Relaxed structures: HfZrMo4

A uniaxial stress strained HfZrMo4 along [001]. Positive strain is tensile. The atoms and the rest of the lattice relaxed, so that the only stress is the imposed one.

HfZrMo4 (F-43m), -1% uniaxial strain along [001], relaxed in PBE (VASP):
{"group": "I-4m2", "cell": {"a": 5.387, "c": 7.514}, "sites": [["Hf", "2d", 0, 0.5, 0.75], ["Mo", "8i", 0, 0.25, 0.375], ["Zr", "2a", 0, 0, 0]]}

HfZrMo4 (F-43m), -2% uniaxial strain along [001], relaxed in PBE (VASP):
{"group": "I-4m2", "cell": {"a": 5.407, "c": 7.438}, "sites": [["Hf", "2d", 0, 0.5, 0.75], ["Mo", "8i", 0, 0.2501, 0.3751], ["Zr", "2a", 0, 0, 0]]}

HfZrMo4 (F-43m), -3% uniaxial strain along [001], relaxed in PBE (VASP):
{"group": "I-4m2", "cell": {"a": 5.429, "c": 7.362}, "sites": [["Hf", "2c", 0, 0.5, 0.25], ["Mo", "8i", 0, 0.2501, 0.6249], ["Zr", "2a", 0, 0, 0]]}

HfZrMo4 (F-43m), -3% uniaxial strain along [001], other dimensions held, relaxed in PBE (VASP):
{"group": "I-4m2", "cell": {"a": 5.367, "c": 7.362}, "sites": [["Hf", "2d", 0, 0.5, 0.75], ["Mo", "8i", 0, 0.2501, 0.3751], ["Zr", "2a", 0, 0, 0]]}
